Relaxed structures: WSi2

The amount of N in WSi2 was varied, by putting it in place of one Si atom in cells of 27 and 9 atoms. In each cell the atoms and the lattice relaxed.

N substituting for Si in WSi2 (P6222), 5.56% N, relaxed in r2SCAN (VASP):
27
Lattice="0.079 3.9475 6.9331 0.0373 -4.0375 6.9849 6.5416 0.0042 4.6944" pbc="T T T"
W 1.064 -0.065 2.313
Si 1.059 -1.363 4.619
Si 1.112 1.224 4.676
Si 5.397 -0.68 5.844
Si 3.252 0.542 5.852
Si 1.104 2.643 6.929
Si 1.106 -2.706 6.995
W 1.049 -0.073 6.952
Si 3.222 -3.275 8.137
W 3.271 1.979 8.071
W 5.342 -1.987 8.168
Si 5.577 0.795 8.17
N 4.083 -0.076 8.412
Si 1.27 -1.338 9.231
Si 1.137 1.212 9.265
Si 3.413 0.36 10.097
W 5.469 1.949 10.47
Si 3.302 3.224 10.463
Si 5.454 -3.446 10.56
W 3.287 -2.174 10.582
Si 5.484 -0.786 10.559
W 1.164 -0.05 11.588
W 3.327 1.863 12.699
W 5.486 -2.081 12.847
Si 3.309 -0.722 12.807
Si 5.477 0.566 12.853
Si 5.516 -0.682 15.086

N substituting for Si in WSi2 (P6222), 5.56% N, relaxed in PBEsol (VASP):
27
Lattice="0.0813 3.9367 6.9198 0.0345 -4.0212 6.9685 6.5422 0.0101 4.6842" pbc="T T T"
W 1.071 -0.065 2.306
Si 1.062 -1.357 4.609
Si 1.12 1.231 4.664
Si 5.4 -0.673 5.831
Si 3.259 0.541 5.849
W 1.054 -0.067 6.938
Si 1.11 2.627 6.917
Si 1.102 -2.698 6.97
Si 3.219 -3.255 8.119
W 3.284 1.956 8.062
W 5.326 -1.953 8.151
Si 5.581 0.782 8.156
N 4.056 -0.092 8.375
Si 1.277 -1.331 9.204
Si 1.128 1.221 9.246
Si 3.393 0.387 10.114
W 5.472 1.944 10.445
Si 3.309 3.219 10.439
Si 5.452 -3.423 10.533
Si 5.482 -0.758 10.524
W 3.292 -2.153 10.555
W 1.16 -0.047 11.563
W 3.328 1.863 12.672
W 5.49 -2.065 12.819
Si 3.312 -0.717 12.78
Si 5.478 0.575 12.823
Si 5.515 -0.671 15.054

N substituting for Si in WSi2 (P6222), 16.7% N, relaxed in r2SCAN (VASP):
9
Lattice="0.0491 -3.9073 2.2134 -0.2075 4.0068 2.3816 -6.5094 0.2094 0.2203" pbc="T T T"
Si -1.106 -0.617 1.125
Si -3.271 0.687 1.12
Si -5.39 -2.305 2.475
W -5.364 0.262 2.47
Si -5.574 3.012 2.609
W -1.031 -1.941 3.366
Si -1.194 0.645 3.435
W -3.384 2.05 3.431
N -3.95 -0.225 4.094

N substituting for Si in WSi2 (P6222), 16.7% N, relaxed in PBEsol (VASP):
9
Lattice="0.0391 -3.8865 2.1981 -0.2 3.9939 2.3806 -6.511 0.1944 0.2236" pbc="T T T"
Si -1.101 -0.616 1.116
Si -3.263 0.696 1.139
Si -5.395 -2.314 2.467
W -5.359 0.248 2.48
Si -5.577 2.983 2.606
W -1.042 -1.925 3.349
Si -1.223 0.644 3.419
W -3.39 2.056 3.426
N -3.934 -0.232 4.057
